Computed properties of Zr2S3Se (R3m)

Zr2S3Se was derived from Mo2S3Se (R3m; itself made from MoS2 by substitution) by replacing Mo by Zr.

Method
PBE+D3(BJ): plane-wave DFT (VASP), gave the structure
r2SCAN: meta-GGA DFT (VASP), at the PBE+D3(BJ) geometry

Computing times, on virtual CPUs of a shared server
Method | k-points | One run
PBE+D3(BJ) (VASP) | 13×13×13 | 3.3 min on 2 CPUs
r2SCAN (VASP) | 13×13×13 | 4.3 min on 6 CPUs
One run is the wall time to compute the 6-atom cell from scratch, at fixed geometry with those k-points, plus any analysis of its bands, orbitals and charges, which differs between methods.

The density of states is a broadened average over interpolated bands, and can be 20% or more from the value at the Fermi level itself. The orbitals' densities at the program's own Fermi level add up to more than the PBE+D3(BJ) density of states. Two such values in three are over 10% too low, and some by half. The formation energy's elemental references include the S8 molecule.

Structure
data_Zr2S3Se
_symmetry_space_group_name_H-M 'R3m'
_symmetry_Int_Tables_number 160
_cell_length_a 3.567
_cell_length_b 3.567
_cell_length_c 36.416
_cell_angle_alpha 90
_cell_angle_beta 90
_cell_angle_gamma 120
loop_
_atom_site_label
_atom_site_fract_x
_atom_site_fract_y
_atom_site_fract_z
S1 0 0 0.7087
S2 0 0 0.6229
S3 0 0 0.2112
Se1 0 0 0.1213
Zr1 0 0 0.999
Zr2 0 0 0.5028

Properties
Property | Method and value
Band gap (eV) | PBE+D3(BJ) gives 0.00, r2SCAN gives 0.21
Formation energy (eV/atom) | PBE+D3(BJ) gives −1.406
Volume per atom (Å³) | PBE+D3(BJ) gives 22.29
Density of states at E_F (states/eV per atom) | PBE+D3(BJ) gives 0.19

It has no band gap in PBE+D3(BJ), and the states at the Fermi level are mainly Zr d and S p.